Crystal record: Ir2BiSbSe2 (P21)

Ir2BiSbSe2 was derived from IrBiSe (P213) by replacing 50% of the Bi by Sb in an ordered pattern.

Method
Structure relaxed by HSE06 in the program VASP. Relaxed separately: r2SCAN (VASP) and the machine-learned potential PET-MAD-S 1.6.

Computing times, on virtual CPUs of a shared Intel Xeon server
Method | k-points | One run
HSE06 (VASP) | 2×2×2 | 4.9 min on 12 CPUs
r2SCAN (VASP) | 4×4×4 | 4 min on 2 CPUs
rSCAN (VASP) | 4×4×4 | 4.1 min on 2 CPUs
TASK (VASP) | 4×4×4 | 2.3 min on 2 CPUs
HSEsol (VASP) | 2×2×2 | 4.3 min on 8 CPUs
PET-MAD-S 1.6 | n/a | under 1 s on 1 CPU
One run is the wall time to compute the 12-atom cell from scratch, at fixed geometry with those k-points, plus any analysis of its bands, orbitals and charges, which differs between methods. Semilocal runs correct the energies, forces and stresses of HSE06 (VASP) for a coarse k-mesh, and a single run's time leaves them out.

Spin-orbit coupling is left out of the properties listed below, though the crystal holds Bi, Ir and Sb. Optical values are for the mean permittivity over polarisations, from direct transitions, broadened by 0.1 eV or more, and lack excitons, local fields and phonons. They have a k-mesh of their own (6×6×6), which can leave them a few per cent off. For HSE06 they come from its own bands, often on a coarser mesh. The onset of absorption is not the band gap. In tests on known crystals, it was typically 23% too low in PBEsol and 8% too low in r2SCAN, but 9% too high with the hybrid HSE06. In tests on transparent crystals, the index at 589 nm was typically 11% too high in PBEsol and 6% too high in r2SCAN, and 3 or 4% off with the hybrid HSE06. The HSE06 k-mesh is coarse, which can put its gap about 0.1 eV off.

Structure
The crystal is monoclinic, P21 (No. 4), with a = 6.247 Å, b = 6.246 Å, c = 6.251 Å, β = 90.7°. Its sites are Se 2a (0.620, 0.381, 0.134), 2a (0.120, 0.121, 0.373); Ir 2a (0.004, 0.990, 0.734), 2a (0.486, 0.009, 0.247); Sb 2a (0.624, 0.126, 0.624); Bi 2a (0.130, 0.373, 0.878).

Stability
At 0 K, PET-MAD-S 1.6 finds no imaginary vibration at the zone centre. Its HSE06 energy of mixing from IrBiSe and IrSbSe in the P213 structure is +6 meV/atom.

Properties
Band gap (eV): HSE06 gives 1.42, r2SCAN gives 0.92
Formation energy (eV/atom): HSE06 gives −0.551, r2SCAN gives −0.438, PET-MAD-S 1.6 gives −0.429
Volume per atom (Å³): HSE06 gives 20.32, r2SCAN gives 20.75, PET-MAD-S 1.6 gives 20.85
Onset of strong absorption (10 per μm), in eV: HSE06 gives 2.14, r2SCAN gives 1.62
Reflectance at 589 nm (%): HSE06 gives 43.3, r2SCAN gives 52.2
Refractive index at 589 nm: HSE06 gives 4.81, r2SCAN gives 5.35

In HSE06 the gap is indirect.